Crystal record: TiSi5C6 (R3)

The starting structure is that of SiC (P6_3mc), with 1/6 of the Si replaced by Ti in one ordered arrangement.

Structure relaxed by r2SCAN in our DFT code. Also run on that structure: the hybrid HSE06 (our DFT code). Relaxed separately: PBEsol (our DFT code).

Computing times, on virtual CPUs of a shared AMD EPYC server
Method | k-points | One run
r2SCAN (our DFT code) | 6×6×6 | 56 s on 1 CPU
PBEsol (our DFT code) | 6×6×6 | 38 s on 1 CPU
LAK (VASP) | 6×6×6 | not given
MS1 (VASP) | 6×6×6 | not given
HSE06 (our DFT code) | 3×3×3 | 28 s on 1 CPU
DD-r2SCANH (our DFT code) | 3×3×3 | 40 s on 1 CPU
RPA@r2SCAN (VASP) | n/a | not given
One run is the wall time to compute the 12-atom cell from scratch, at fixed geometry with those k-points, plus any analysis of its bands, orbitals and charges, which differs between methods. One run of DD-r2SCANH (our DFT code) leaves out the run for its permittivity. The RPA's time for a cell covers about twenty starts of its program, on the primitive cell and several k-meshes, which count as one run.

The formation energy's elemental references include diamond-cubic C.

The crystal is trigonal (R3). Its primitive cell in POSCAR format:
TiSi5C6
1.0
2.7196 1.5702 5.0448
-2.7196 1.5702 5.0448
0 -3.1403 5.0448
C Si Ti
6 5 1
Direct
0.0158 0.7338 0.3771
0.8754 0.8754 0.8754
0.3771 0.0158 0.7338
0.2056 0.2056 0.2056
0.7338 0.3771 0.0158
0.537 0.537 0.537
0.16 0.8385 0.5014
0.6649 0.6649 0.6649
0.5014 0.16 0.8385
0.0005 0.0005 0.0005
0.8385 0.5014 0.16
0.3399 0.3399 0.3399

Ti has 4 C at 2.03 Å; Si has 4 C at 1.86 to 1.94 Å.

Property | Method and value
Band gap (eV) | r2SCAN gives 2.00, HSE06 gives 2.73, PBEsol gives 1.55
Formation energy (eV/atom) | r2SCAN gives −0.286, PBEsol gives −0.180
Volume per atom (Å³) | r2SCAN gives 10.77, PBEsol gives 10.74
Mean static permittivity | r2SCAN gives 13.0, PBEsol gives 14.1
Bulk modulus (GPa) | PBEsol gives 208
Harmonic-mean electron mass (m_e) | r2SCAN gives 0.657, PBEsol gives 0.622

In r2SCAN the gap is indirect; the valence edge is mainly C p.

At 0 K, r2SCAN finds no imaginary vibration at the zone centre. The RPA's numerical error is about 5 meV per atom in a crystal with a clear gap and 15 in one without, or at times three times that, so it doesn't resolve smaller differences. In RPA@r2SCAN (VASP), at the r2SCAN geometry, this crystal's formation energy from the elements is −0.226 eV/atom.